Relaxed structures from a DFT study of Si (Fd-3m) with C on 1.56% of the Si sites (7.7×10²⁰ cm⁻³); periodic array of neutral dopants, at the undoped r2SCAN lattice

They can include metastable forms, forms that only their symmetry keeps from distorting, and reference structures, such as a clean host or a free molecule. Many lattices were held, and may come from another functional.

A doped cell (1 C and 63 Si atoms), relaxed in r2SCAN on the undoped crystal's lattice:
64
Lattice="10.8887 0 0 0 10.8887 0 0 0 10.8887" pbc="T T T"
Si 0.745 0.677 0.616
Si 6.064 0.689 0.616
Si 3.41 3.342 0.616
Si 3.398 8.913 0.616
Si 8.853 3.404 0.678
Si 0.682 6.123 0.679
Si 6.125 6.132 0.678
Si 8.845 8.85 0.678
Si 4.767 2.045 2.037
Si 10.24 2.041 2.009
Si 2.046 4.736 2.009
Si 7.489 4.767 2.041
Si 4.763 7.519 2.009
Si 10.208 7.487 2.042
Si 2.041 10.208 2.037
Si 7.458 10.214 2.009
Si 3.404 0.682 3.401
Si 8.849 0.683 3.401
Si 0.684 3.404 3.396
Si 6.125 3.404 3.404
Si 3.404 6.128 3.4
Si 8.849 6.126 3.402
Si 0.683 8.85 3.405
Si 6.125 8.851 3.397
Si 2.042 2.046 4.765
Si 7.458 2.041 4.792
Si 4.763 4.737 4.792
Si 10.21 4.766 4.762
Si 2.047 7.519 4.792
Si 7.489 7.487 4.76
Si 4.767 10.209 4.765
Si 10.24 10.214 4.792
Si 8.845 3.403 6.124
Si 0.683 6.132 6.125
Si 6.125 6.124 6.125
Si 8.853 8.851 6.124
Si 0.745 0.689 6.186
Si 6.065 0.677 6.185
Si 3.398 3.343 6.186
Si 3.41 8.913 6.186
Si 10.212 2.045 7.483
Si 7.458 4.737 7.487
Si 2.041 4.764 7.482
Si 4.766 7.491 7.483
Si 10.24 7.519 7.488
Si 7.486 10.209 7.483
Si 4.576 1.855 7.673
Si 2.233 10.401 7.674
C 3.405 0.684 8.845
Si 8.848 0.682 8.846
Si 0.744 3.343 8.839
Si 3.404 6.127 8.846
Si 8.849 6.128 8.845
Si 6.064 8.913 8.839
Si 6.064 3.343 8.851
Si 0.746 8.913 8.851
Si 2.233 1.855 10.016
Si 4.576 10.401 10.017
Si 7.485 2.046 10.208
Si 10.24 4.737 10.203
Si 4.767 4.763 10.209
Si 2.041 7.491 10.209
Si 7.457 7.519 10.203
Si 10.213 10.208 10.209
